Computed properties of Nb2Mo2CP3 (P3m1)

Nb2Mo2CP3 was derived from Nb2Mo2CN3 (P3m1; itself made from MoN by substitution) by replacing N by P.

GPAW relaxed the cell in PBEsol, with GPAW's PBE PAW data sets, plane waves to 850 eV, Gaussian smearing of 0.1 eV. A copy was also relaxed with the machine-learned potential PET-MAD-S 1.6 and rev-vdW-DF2 (VASP).

Computing times, on virtual CPUs of a shared server
Method | k-points | One run
PBEsol (GPAW) | 14×14×3 | 2.7 min on 6 CPUs
rev-vdW-DF2 (VASP) | 14×14×3 | not given
SCAN (VASP) | 14×14×3 | not given
PET-MAD-S 1.6 | n/a | under 1 s on 1 CPU
One run is the wall time to compute the 8-atom cell from scratch, at fixed geometry with those k-points, plus any analysis of its bands, orbitals and charges, which differs between methods.

The density of states is a broadened average over interpolated bands, and can be 20% or more from the value at the Fermi level itself. The formation energy's elemental references include diamond-cubic C and orthorhombic P.

{"space_group": "P3m1 (No. 156)", "abc_angstrom": [3.142, 3.142, 12.822], "angles": [90, 90, 120], "sites": [["C", "1a", 0, 0, 0.1298], ["P", "1c", 0.6667, 0.3333, 0.6284], ["P", "1a", 0, 0, 0.3589], ["P", "1c", 0.6667, 0.3333, 0.8803], ["Nb", "1b", 0.3333, 0.6667, 0.4951], ["Nb", "1b", 0.3333, 0.6667, 0.0182], ["Mo", "1b", 0.3333, 0.6667, 0.7544], ["Mo", "1b", 0.3333, 0.6667, 0.2348]]}

Method | Formation energy (eV/atom) | Volume per atom (Å³) | Bulk modulus (GPa) | Density of states at E_F (states/eV per atom)
PBEsol | −0.686 | 13.70 | n/a | 0.31
PET-MAD-S 1.6 | n/a | 14.02 | 199 | n/a
rev-vdW-DF2 | n/a | 14.03 | n/a | 0.31

It has no band gap in PBEsol, and the states at the Fermi level are mainly Nb d and Mo d.

At 0 K, PET-MAD-S 1.6 finds no imaginary vibration in a supercell of 32 atoms.